Cs2SeF2Cl4 (I4/mmm)

The starting structure is a calculated one from the Alexandria database (agm004565628).

The geometry is from r2SCAN (our DFT code, 500 eV cutoff) under symmetry constraints. Values from the hybrid HSE06 (our DFT code) and PBEsol (our DFT code) follow a separate relaxation.

Computing times, on virtual CPUs of a shared AMD EPYC server
Method | k-points | One run
r2SCAN (our DFT code) | 5×5×5 | 45 s on 1 CPU
PBEsol (our DFT code) | 5×5×5 | 21 s on 1 CPU
r2SCAN+SOC (our DFT code) | 5×5×5 | 34 s on 2 CPUs
DD-RSH-CAM (our DFT code) | 3×3×3 | 62 s on 1 CPU
HSE06 (our DFT code) | 2×2×2 | 28 s on 1 CPU
One run is the wall time to compute the 9-atom cell from scratch, at fixed geometry with those k-points, plus any analysis of its bands, orbitals and charges, which differs between methods. One run of DD-RSH-CAM (our DFT code) leaves out the run for its permittivity. Semilocal runs correct the energies, forces and stresses of HSE06 (our DFT code) for a coarse k-mesh, and a single run's time leaves them out.

The HSE06 k-mesh is coarse, which can put its gap about 0.05 eV off.

The crystal is tetragonal (I4/mmm). Its primitive cell in POSCAR format:
Cs2SeF2Cl4
1.0
0 5.1524 -5.0377
0 5.1524 5.0377
5.0377 -5.1524 0
F Cl Se Cs
2 4 1 2
Direct
0.186 0.186 0
0.814 0.814 0
0.2418 0.2418 0.4836
0.7582 0.7582 0.5164
0.2418 0.7582 0
0.7582 0.2418 0
0 0 0
0.75 0.25 0.5
0.25 0.75 0.5

Cs has 8 Cl at 3.60 Å; Se has 4 Cl at 2.44 and 2 F at 1.92 Å.

Property | Method and value
Band gap (eV) | r2SCAN gives 2.78, HSE06 gives 3.56, PBEsol gives 2.60
Formation energy (eV/atom) | r2SCAN gives −1.689, HSE06 gives −1.541, PBEsol gives −1.596
Volume per atom (Å³) | r2SCAN gives 29.06, HSE06 gives 30.49, PBEsol gives 28.16
Harmonic-mean electron mass (m_e) | r2SCAN gives 0.903, HSE06 gives 0.943, PBEsol gives 0.846
Harmonic-mean hole mass (m_e) | r2SCAN gives 1.85, HSE06 gives 2.03, PBEsol gives 1.82
Long-wavelength refractive index | r2SCAN gives 1.70, PBEsol gives 1.75

In r2SCAN the gap is indirect; the valence edge is mainly Cl p; the conduction edge is mainly Se p and Cl p. Local-orbital LDA in the program SIESTA disagrees on the volume per atom, giving 24.06 Å³. The hybrid DD-RSH-CAM in our DFT code disagrees on the band gap, giving 4.88 eV.

At 0 K, r2SCAN finds it unstable, with imaginary vibration at the zone centre (down to 28i cm⁻¹).